Crystal record: VSi4C5 (Imm2)

VSi4C5 was derived from NbSi4C5 (Imm2; itself made from SiC by substitution) by replacing Nb by V.

Structure relaxed by PBEsol in a DFT program. Also run on that structure: r2SCAN. Relaxed separately: the machine-learned potential MACE-MPA-0.

Computing times, on virtual CPUs of a shared Intel Xeon (Granite Rapids) server
Method | k-points | One run
PBEsol | 10×10×10 | 2.9 min on 4 CPUs
r2SCAN | 10×10×10 | 3.4 min on 4 CPUs
MACE-MPA-0 | n/a | under 1 s on 1 CPU
One run is the wall time to compute the 10-atom cell from scratch, at fixed geometry with those k-points, plus any analysis of its bands, orbitals and charges, which differs between methods.

The density of states is a broadened average over interpolated bands, and can be 20% or more from the value at the Fermi level itself. The formation energy's elemental references include diamond-cubic C. Bulk VSi4C5 was computed with parallel spins. At its relaxed geometry under PBEsol, the lower of two antiparallel starts ends within 15 meV per magnetic atom, so the true order is left open.

Formation energy (eV/atom): PBEsol gives −0.064, MACE-MPA-0 gives −0.111
Spin moment per atom (μB): PBEsol gives 0.10, r2SCAN gives 0.10
Volume per atom (Å³): PBEsol gives 10.60, MACE-MPA-0 gives 10.82
Bulk modulus (GPa): MACE-MPA-0 gives 194
Density of states at E_F (states/eV per atom): PBEsol gives 0.31, r2SCAN gives 0.22

It has no band gap in PBEsol, and the states at the Fermi level are mainly V d.

At 0 K, MACE-MPA-0 finds no imaginary vibration in a supercell of 80 atoms.

The crystal is orthorhombic (Imm2). Its primitive cell in extended XYZ format, in Å:
10
Lattice="-3.0809 0 0 0 0 -4.4122 1.5405 -7.7984 2.2061" pbc="T T T"
C 0 -3.123 0.005
C -1.54 -4.675 -2.201
C 0 -6.162 0.02
C -3.081 0 -0.071
C -1.54 -1.636 -2.186
Si -1.54 -3.142 -3.316
Si 0 -4.657 -1.11
Si -1.54 -6.214 1.101
Si 0 -1.585 -1.105
V -1.54 0 -3.27